Relaxed structures: InGa2Al2P5

One point defect at a time was put into InGa2Al2P5: P vacancy (next to 2 Al and 2 Ga); Cu interstitial. The perfect cell has 30 atoms. Its lattice was held, and the atoms relaxed.

A neutral P vacancy (next to 2 Al and 2 Ga) in InGa2Al2P5 (I-4m2), 30-atom cell, relaxed in r2SCAN:
29
Lattice="3.9214 3.9214 0 7.8428 -3.9214 0 -1.9607 -1.9607 -13.9223" pbc="T T T"
P -0.016 -1.997 -12.363
P 3.93 -2.017 -12.369
P 7.844 -2.007 -12.36
Ga 1.959 -1.982 -11.03
Ga 5.883 -1.965 -11.013
Ga 9.794 -1.965 -11.008
P 5.856 -3.913 -9.622
P 1.982 -0.002 -9.643
P 5.863 0.004 -9.635
Al 0.012 -0.006 -8.319
Al 7.796 0.096 -8.261
Al 3.926 0.035 -8.237
P 7.798 -1.949 -6.978
P 3.823 -1.873 -6.827
P 4.023 2.018 -6.841
Al 9.792 -1.581 -5.847
Al 5.849 -1.866 -5.586
Al 1.971 -1.638 -5.164
P 5.901 0.067 -4.23
P 9.79 0.062 -4.236
Ga 0.184 -0.222 -3.182
Ga 3.828 -0.195 -3.08
Ga 7.826 -0.099 -2.862
P 7.9 -2.16 -1.708
P 3.888 1.809 -1.711
P 3.922 -2.045 -1.574
In 5.944 -2.029 -0.063
In 1.969 1.918 -0.06
In 5.83 1.897 -0.05

A neutral P vacancy (next to 2 Al and 2 Ga) in InGa2Al2P5 (I-4m2), 30-atom cell, relaxed in PBEsol:
29
Lattice="3.9128 3.9128 0 7.8257 -3.9128 0 -1.9564 -1.9564 -13.8761" pbc="T T T"
P -0.017 -1.995 -12.331
P 3.922 -2.013 -12.334
P 7.826 -2.004 -12.327
Ga 1.955 -1.98 -10.997
Ga 5.871 -1.964 -10.978
Ga 9.771 -1.963 -10.975
P 5.842 -3.91 -9.592
P 1.981 -0.005 -9.614
P 5.852 -0.001 -9.607
Al 0.011 -0.02 -8.286
Al 3.922 0.035 -8.203
Al 7.782 0.093 -8.224
P 7.782 -1.954 -6.953
P 3.802 -1.871 -6.795
P 4.035 2.007 -6.796
Al 9.776 -1.603 -5.803
Al 5.833 -1.857 -5.571
Al 1.978 -1.594 -5.121
P 5.887 0.083 -4.22
P 9.768 0.071 -4.211
Ga 0.191 -0.21 -3.18
Ga 3.804 -0.194 -3.096
Ga 7.803 -0.098 -2.847
P 7.88 -2.16 -1.703
P 3.878 1.803 -1.723
P 3.909 -2.031 -1.575
In 5.928 -2.024 -0.066
In 1.967 1.915 -0.066
In 5.812 1.89 -0.058

A neutral Cu interstitial in InGa2Al2P5 (I-4m2), 30-atom cell, relaxed in r2SCAN:
31
Lattice="3.9214 3.9214 0 7.8428 -3.9214 0 -1.9607 -1.9607 -13.9223" pbc="T T T"
P 0.054 -1.893 -12.364
P 3.994 -1.902 -12.364
P 7.906 -1.897 -12.357
Ga 2.024 -1.897 -11.077
Ga 5.948 -1.939 -11.045
Ga 9.864 -1.856 -11.045
P 5.945 -3.858 -9.666
P 2.019 0.06 -9.675
P 5.951 0.066 -9.675
Al 7.888 -3.843 -8.315
Al 7.924 0.048 -8.315
Al 3.985 0.063 -8.315
Cu 2.024 -1.897 -8.241
P 7.906 -1.897 -6.963
P 4.015 -1.902 -6.935
P 3.954 2.028 -6.935
Al 2.024 -1.897 -5.56
Al 5.992 -1.9 -5.573
Al 9.82 -1.894 -5.573
P 2.02 0.068 -4.254
P 5.949 0.058 -4.254
P 5.945 -3.858 -4.249
Ga 0.064 0.061 -2.903
Ga 3.985 0.063 -2.913
Ga 7.905 0.066 -2.903
P 3.98 -1.891 -1.589
P 7.906 -1.897 -1.583
P 3.989 2.018 -1.589
In 5.94 -1.901 -0.013
In 2.03 2.027 -0.013
In 5.945 2.024 -0.011

A neutral Cu interstitial in InGa2Al2P5 (I-4m2), 30-atom cell, relaxed in PBEsol:
31
Lattice="3.9128 3.9128 0 7.8257 -3.9128 0 -1.9564 -1.9564 -13.8761" pbc="T T T"
P 0.053 -1.889 -12.324
P 3.986 -1.897 -12.324
P 7.889 -1.893 -12.322
Ga 2.02 -1.893 -11.04
Ga 5.937 -1.938 -11.013
Ga 9.841 -1.848 -11.013
P 2.015 0.066 -9.653
P 5.937 0.06 -9.653
P 5.932 -3.85 -9.636
Al 7.874 -3.837 -8.289
Al 3.976 0.063 -8.289
Al 7.903 0.051 -8.289
Cu 2.02 -1.893 -8.227
P 4.006 -1.896 -6.91
P 7.889 -1.893 -6.943
P 3.946 2.023 -6.91
Al 5.981 -1.897 -5.551
Al 9.796 -1.889 -5.551
Al 2.02 -1.893 -5.541
P 5.932 -3.85 -4.227
P 2.016 0.068 -4.234
P 5.936 0.058 -4.234
Ga 0.065 0.061 -2.889
Ga 3.976 0.063 -2.9
Ga 7.887 0.065 -2.889
P 3.971 -1.887 -1.579
P 7.889 -1.893 -1.573
P 3.981 2.013 -1.579
In 5.927 -1.895 -0.013
In 2.025 2.021 -0.013
In 5.932 2.02 -0.009
